LiAgReI6 (R3)

The starting structure is that of ReAg2Cl6 (R-3), with Cl replaced by I and half of the Ag replaced by Li in one ordered arrangement.

How was it computed?
Structure relaxed by rev-vdW-DF2 in the program VASP. Also run on that structure: the hybrid HSE06@PBE (GPAW) and r2SCAN (GPAW).

Computing times, on virtual CPUs of a shared server
Method | k-points | One run
rev-vdW-DF2 (VASP) | 5×5×5 | not given
r2SCAN (GPAW) | 5×5×5 | 6.8 min on 6 CPUs
HSE06@PBE (GPAW) | 3×3×3 | 3.4 min on 4 CPUs
One run is the wall time to compute the 9-atom cell from scratch, at fixed geometry with those k-points, plus any analysis of its bands, orbitals and charges, which differs between methods.

The HSE06@PBE k-mesh misses a band edge, which was reached by a step of 0.13 eV along the rev-vdW-DF2 bands. Spin-orbit coupling is left out of the properties listed below, though the crystal holds I and Re. The formation energy's elemental references include the I2 molecule. The spins were started parallel, and another order may lie lower.

Where are the atoms?
The crystal is trigonal (R3). Its primitive cell in POSCAR format:
LiAgReI6
1.0
3.6022 2.0797 6.5144
-3.6022 2.0797 6.5144
0 -4.1595 6.5144
Li Ag I Re
1 1 6 1
Direct
0.829 0.829 0.829
0.1738 0.1738 0.1738
0.266 0.8812 0.5988
0.5988 0.266 0.8812
0.8812 0.5988 0.266
0.1101 0.4145 0.7273
0.4145 0.7273 0.1101
0.7273 0.1101 0.4145
0.4992 0.4992 0.4992

Li has 6 I at 2.94 Å; Re has 6 I at 2.74 to 2.75 Å; Ag has 6 I at 2.97 to 3.04 Å.

What does the calculation predict?
Method | Band gap (eV) | Formation energy (eV/atom) | Spin moment per atom (μB) | Volume per atom (Å³)
rev-vdW-DF2 | 0.19 | −0.558 | 0.33 | 32.54
HSE06@PBE | 1.61 | n/a | 0.33 | n/a
r2SCAN | 0.88 | n/a | 0.33 | n/a

The rev-vdW-DF2 gap is so narrow that the bands may be crossed or inverted.